Relaxed structures: InGaAlN3

In InGaAlN3, every Ga atom was replaced by B or Sc. Each began in the structure of InGaAlN3, and the atoms and the lattice relaxed within its symmetry.

InBAlN3 (P3m1), unstable to distortion according to a learned potential, relaxed in PBEsol (Quantum ESPRESSO):
{"group": "P3m1", "cell": {"a": 3.08, "c": 15.313}, "sites": [["Al", "1b", "1/3", "2/3", 0.0308], ["Al", "1b", "1/3", "2/3", 0.3271], ["B", "1a", 0, 0, 0.1692], ["B", "1a", 0, 0, 0.4663], ["In", "1a", 0, 0, 0.8435], ["In", "1b", "1/3", "2/3", 0.6398], ["N", "1a", 0, 0, 0.0721], ["N", "1a", 0, 0, 0.3688], ["N", "1a", 0, 0, 0.7074], ["N", "1b", "1/3", "2/3", 0.2044], ["N", "1b", "1/3", "2/3", 0.4996], ["N", "1b", "1/3", "2/3", 0.9109]]}

InScAlN3 (P3m1), relaxed in PBEsol (Quantum ESPRESSO) (doubtful):
{"group": "P3m1", "cell": {"a": 3.393, "c": 16.008}, "sites": [["Al", "1b", "1/3", "2/3", 0.0102], ["Al", "1b", "1/3", "2/3", 0.3258], ["In", "1a", 0, 0, 0.8457], ["In", "1b", "1/3", "2/3", 0.6624], ["N", "1a", 0, 0, 0.0412], ["N", "1a", 0, 0, 0.3559], ["N", "1a", 0, 0, 0.7101], ["N", "1b", "1/3", "2/3", 0.2093], ["N", "1b", "1/3", "2/3", 0.5263], ["N", "1b", "1/3", "2/3", 0.8922], ["Sc", "1a", 0, 0, 0.1731], ["Sc", "1a", 0, 0, 0.4877]]}

InScAlN3 (P3m1), held on the lattice of InGaAlN3, relaxed in PBEsol (Quantum ESPRESSO):
{"group": "P3m1", "cell": {"a": 3.266, "c": 16.062}, "sites": [["Al", "1b", "1/3", "2/3", 0.0093], ["Al", "1b", "1/3", "2/3", 0.3255], ["In", "1a", 0, 0, 0.8435], ["In", "1b", "1/3", "2/3", 0.6608], ["N", "1a", 0, 0, 0.0413], ["N", "1a", 0, 0, 0.357], ["N", "1a", 0, 0, 0.7122], ["N", "1b", "1/3", "2/3", 0.2111], ["N", "1b", "1/3", "2/3", 0.5288], ["N", "1b", "1/3", "2/3", 0.894], ["Sc", "1a", 0, 0, 0.1704], ["Sc", "1a", 0, 0, 0.4862]]}
